Relaxed structures: Mn3WO6

One point defect at a time was put into Mn3WO6: Mn vacancy; Mn-on-W antisite (site 1 of 2); W vacancy (site 2 of 2). The perfect cell has 40 atoms. Its lattice was held, and the atoms relaxed.

Mn3WO6 (R-3), spin-polarized, not the ground state, relaxed in r2SCAN:
{"group": "R-3", "cell": {"a": 8.85, "c": 10.419}, "sites": [["Mn", "18f", 0.0389, 0.2686, 0.2108], ["O", "18f", 0.0173, 0.1819, 0.8886], ["O", "18f", 0.0253, 0.1938, 0.3991], ["W", "3a", 0, 0, 0], ["W", "3b", 0, 0, 0.5]]}

Mn3WO6 (R-3), spin-polarized, not the ground state, relaxed in r2SCAN+rVV10:
{"group": "R-3", "cell": {"a": 8.834, "c": 10.371}, "sites": [["Mn", "18f", 0.039, 0.2689, 0.2102], ["O", "18f", 0.0173, 0.1821, 0.8881], ["O", "18f", 0.0238, 0.1937, 0.3988], ["W", "3a", 0, 0, 0], ["W", "3b", 0, 0, 0.5]]}

A neutral Mn vacancy in Mn3WO6 (R-3), 40-atom cell, spin-polarized, not the ground state, relaxed in r2SCAN:
39
Lattice="0 -5.1094 -6.9463 4.4249 -2.5547 6.9463 -4.4249 -2.5547 6.9463" pbc="T T T"
O -0.939 -6.126 -2.911
O 1.592 -5.164 -2.862
O -0.803 -3.421 -2.633
W 0.083 -5.149 -1.743
O 0.936 -3.697 -0.75
O 0.736 -6.462 -0.686
O -1.624 -4.88 -0.685
W 4.366 -7.665 0.014
O 2.723 -7.558 1.193
O -3.633 -6.433 1.194
Mn 1.311 -3.374 1.244
O 0.578 -1.391 1.204
Mn 0.811 -7.012 1.318
Mn -2.216 -4.874 1.336
Mn -2.19 -7.959 2.141
O -0.827 -6.38 2.145
O 1.479 -5.38 2.139
Mn -1.358 -1.789 2.199
Mn 3.539 -5.631 2.291
O -0.605 -3.744 2.3
W 0.005 -5.061 3.581
O -1.562 -5.088 4.499
O 1.045 -3.926 4.5
O 0.659 -6.564 4.571
Mn -3.56 -4.539 4.733
Mn 1.443 -8.509 4.812
Mn 2.21 -2.286 4.76
Mn -1.352 -6.856 5.685
O -0.764 -8.823 5.839
Mn 2.423 -5.546 5.773
O -3.07 -2.732 5.792
O 3.381 -3.832 5.874
O 1.622 -5.425 7.536
O -1.042 -6.283 7.611
O -0.266 -3.477 7.806
W 0.018 -5.093 8.68
O 0.614 -6.726 9.648
O -1.586 -4.854 9.716
O 1.096 -4.175 9.924

A neutral Mn vacancy in Mn3WO6 (R-3), 40-atom cell, spin-polarized, not the ground state, relaxed in PBEsol:
39
Lattice="0 -5.0803 -6.8799 4.3996 -2.5401 6.8799 -4.3996 -2.5401 6.8799" pbc="T T T"
O -0.908 -6.141 -2.932
O 1.624 -5.124 -2.817
O -0.749 -3.448 -2.637
W 0.038 -5.112 -1.723
O 0.793 -6.448 -0.702
O -1.632 -5.001 -0.666
O 0.913 -3.677 -0.703
O 2.72 -7.529 1.208
O -3.597 -6.373 1.186
Mn 1.323 -3.339 1.241
O 0.62 -1.383 1.206
Mn 0.814 -6.958 1.27
Mn -2.224 -4.823 1.282
O -0.821 -6.333 2.142
O 1.489 -5.317 2.098
Mn -1.383 -1.774 2.142
Mn -2.173 -7.905 2.156
Mn 3.529 -5.656 2.264
O -0.633 -3.691 2.273
W -0.021 -5.023 3.522
O -1.569 -5.084 4.493
O 1.042 -3.895 4.469
O 0.713 -6.517 4.576
Mn -3.557 -4.541 4.692
Mn 2.166 -2.251 4.742
Mn 1.475 -8.449 4.767
Mn -1.383 -6.841 5.615
Mn 2.251 -5.444 5.625
O -3.018 -2.698 5.685
O -0.775 -8.76 5.774
O 3.385 -3.809 5.798
W 4.369 -2.553 6.87
O -1.035 -6.196 7.479
O 1.645 -5.365 7.53
O -0.283 -3.429 7.766
W 0.006 -5.066 8.623
O 0.6 -6.709 9.566
O -1.609 -4.848 9.658
O 1.095 -4.131 9.884

A neutral Mn vacancy in Mn3WO6 (R-3), 40-atom cell, spin-polarized, not the ground state, relaxed in r2SCAN+rVV10:
39
Lattice="0 -5.1001 -6.9142 4.4168 -2.55 6.9142 -4.4168 -2.55 6.9142" pbc="T T T"
O -0.935 -6.13 -2.9
O 1.595 -5.148 -2.851
O -0.806 -3.425 -2.633
W 0.078 -5.14 -1.737
O 0.745 -6.451 -0.682
O -1.62 -4.876 -0.676
O 0.928 -3.684 -0.743
W 4.365 -7.653 0.013
O 2.719 -7.547 1.182
O -3.625 -6.415 1.195
Mn 1.311 -3.369 1.245
O 0.582 -1.391 1.204
Mn 0.807 -7.006 1.313
Mn -2.213 -4.863 1.334
Mn -2.184 -7.946 2.125
O -0.828 -6.368 2.141
O 1.476 -5.37 2.129
Mn -1.361 -1.787 2.18
Mn 3.533 -5.611 2.268
O -0.607 -3.734 2.29
W 0.003 -5.05 3.57
O -1.562 -5.075 4.492
O 1.046 -3.92 4.495
O 0.661 -6.553 4.56
Mn -3.554 -4.532 4.717
Mn 2.201 -2.277 4.742
Mn 1.438 -8.492 4.796
Mn -1.355 -6.851 5.653
Mn 2.409 -5.532 5.735
O -0.754 -8.808 5.8
O 3.389 -3.829 5.835
O -3.045 -2.725 5.768
O 1.622 -5.401 7.501
O -1.031 -6.297 7.579
O -0.288 -3.471 7.753
W 0.014 -5.081 8.636
O 0.626 -6.704 9.61
O -1.595 -4.858 9.669
O 1.079 -4.143 9.874

A neutral Mn-on-W antisite (site 1 of 2) in Mn3WO6 (R-3), 40-atom cell, spin-polarized, not the ground state, relaxed in r2SCAN:
{"group": "R-3", "cell": {"a": 8.85, "c": 20.839}, "sites": [["Mn", "3a", 0, 0, 0], ["Mn", "18f", 0.0373, 0.2547, 0.8973], ["Mn", "18f", 0.0376, 0.2725, 0.396], ["O", "18f", 0.013, 0.1828, 0.5548], ["O", "18f", 0.0263, 0.1816, 0.0598], ["O", "18f", 0.028, 0.1943, 0.3023], ["O", "18f", 0.0378, 0.1998, 0.7986], ["W", "3b", 0, 0, 0.5], ["W", "6c", 0, 0, 0.2528]]}

A neutral Mn-on-W antisite (site 1 of 2) in Mn3WO6 (R-3), 40-atom cell, spin-polarized, not the ground state, relaxed in PBEsol:
{"group": "R-3", "cell": {"a": 8.799, "c": 20.64}, "sites": [["Mn", "3a", 0, 0, 0], ["Mn", "18f", 0.0349, 0.2533, 0.8959], ["Mn", "18f", 0.0389, 0.2768, 0.3969], ["O", "18f", 0.0044, 0.1812, 0.5553], ["O", "18f", 0.0257, 0.1835, 0.0604], ["O", "18f", 0.0262, 0.195, 0.3048], ["O", "18f", 0.0357, 0.2013, 0.7974], ["W", "3b", 0, 0, 0.5], ["W", "6c", 0, 0, 0.2555]]}

A neutral Mn-on-W antisite (site 1 of 2) in Mn3WO6 (R-3), 40-atom cell, spin-polarized, not the ground state, relaxed in r2SCAN+rVV10:
{"group": "R-3", "cell": {"a": 8.834, "c": 20.742}, "sites": [["Mn", "3a", 0, 0, 0], ["Mn", "18f", 0.0372, 0.2553, 0.8977], ["Mn", "18f", 0.0377, 0.2729, 0.3962], ["O", "18f", 0.013, 0.183, 0.555], ["O", "18f", 0.0257, 0.1818, 0.0598], ["O", "18f", 0.0264, 0.1942, 0.3023], ["O", "18f", 0.0361, 0.1995, 0.7989], ["W", "3b", 0, 0, 0.5], ["W", "6c", 0, 0, 0.2525]]}

A neutral W vacancy (site 2 of 2) in Mn3WO6 (R-3), 40-atom cell, spin-polarized, not the ground state, relaxed in r2SCAN:
{"group": "R-3", "cell": {"a": 8.85, "c": 20.839}, "sites": [["Mn", "18f", 0.0167, 0.4035, 0.3031], ["Mn", "18f", 0.0291, 0.267, 0.1409], ["O", "18f", 0.0155, 0.1771, 0.8161], ["O", "18f", 0.0201, 0.1906, 0.5522], ["O", "18f", 0.0301, 0.192, 0.2937], ["O", "18f", 0.0363, 0.2529, 0.044], ["W", "3b", 0, 0, 0.5], ["W", "6c", 0, 0, 0.2469]]}

A neutral W vacancy (site 2 of 2) in Mn3WO6 (R-3), 40-atom cell, spin-polarized, not the ground state, relaxed in PBEsol:
{"group": "R-3", "cell": {"a": 8.799, "c": 20.64}, "sites": [["Mn", "18f", 0.0116, 0.4032, 0.3025], ["Mn", "18f", 0.0284, 0.2675, 0.1419], ["O", "18f", 0.0125, 0.177, 0.8166], ["O", "18f", 0.0203, 0.1926, 0.5525], ["O", "18f", 0.0222, 0.1908, 0.2942], ["O", "18f", 0.0313, 0.2472, 0.0456], ["W", "3b", 0, 0, 0.5], ["W", "6c", 0, 0, 0.2478]]}

A neutral W vacancy (site 2 of 2) in Mn3WO6 (R-3), 40-atom cell, spin-polarized, not the ground state, relaxed in r2SCAN+rVV10:
{"group": "R-3", "cell": {"a": 8.834, "c": 20.742}, "sites": [["Mn", "18f", 0.0184, 0.4047, 0.3037], ["Mn", "18f", 0.0296, 0.2671, 0.1413], ["O", "18f", 0.0158, 0.1775, 0.8157], ["O", "18f", 0.018, 0.1901, 0.5523], ["O", "18f", 0.0319, 0.1925, 0.2949], ["O", "18f", 0.036, 0.2521, 0.0445], ["W", "3b", 0, 0, 0.5], ["W", "6c", 0, 0, 0.2475]]}
